NaHP2O6 (R32)

This crystal was built from LiHN2O6 (R32; itself made from LiNbO3 by substitution) by replacing N by P, then replacing Li by Na.

How was it computed?
VASP relaxed the cell in PBEsol, with PBE PAW potentials (H, O, Na_pv, P), a 520 eV cutoff, Gaussian smearing of 0.1 eV. That geometry also served for the hybrid HSE06@PBE (GPAW). A copy was also relaxed with the machine-learned potential MACE-MPA-0.

Computing times, on virtual CPUs of a shared server
Method | k-points | One run
PBEsol (VASP) | 9×9×9 | not given
HSE06@PBE (GPAW) | 5×5×5 | 6.3 min on 4 CPUs
MACE-MPA-0 | n/a | under 1 s on 1 CPU
One run is the wall time to compute the 10-atom cell from scratch, at fixed geometry with those k-points, plus any analysis of its bands, orbitals and charges, which differs between methods.

A machine-learned potential finds that this structure, once disturbed, distorts and gains at least 593 meV per atom. The formation energy's elemental references include orthorhombic P.

Where are the atoms?
The crystal is trigonal (R32). Its primitive cell in extended XYZ format, in Å:
10
Lattice="2.3089 1.3331 3.9585 -2.3089 1.3331 3.9585 0 -2.6661 3.9585" pbc="T T T"
H 0 0 5.938
Na 0 0 0
P 0 0 3.022
P 0 0 8.854
O 1.721 0 5.938
O -0.86 -1.49 5.938
O 0.321 1.333 3.959
O -1.315 -0.388 3.959
O 0.994 -0.945 3.959
O -0.86 1.49 5.938

What does the calculation predict?
Method | Band gap (eV) | Formation energy (eV/atom) | Volume per atom (Å³) | Harmonic-mean electron mass (m_e)
PBEsol | 1.88 | −1.400 | 7.31 | 0.295
HSE06@PBE | 3.67 | n/a | n/a | n/a
MACE-MPA-0 | n/a | −1.368 | 7.55 | n/a

In PBEsol the gap is indirect; the valence edge is mainly O p; the conduction edge is mainly P s and O s.

What is known of its stability?
At 0 K, MACE-MPA-0 finds it unstable, with imaginary vibration at the zone centre (down to 1101i cm⁻¹).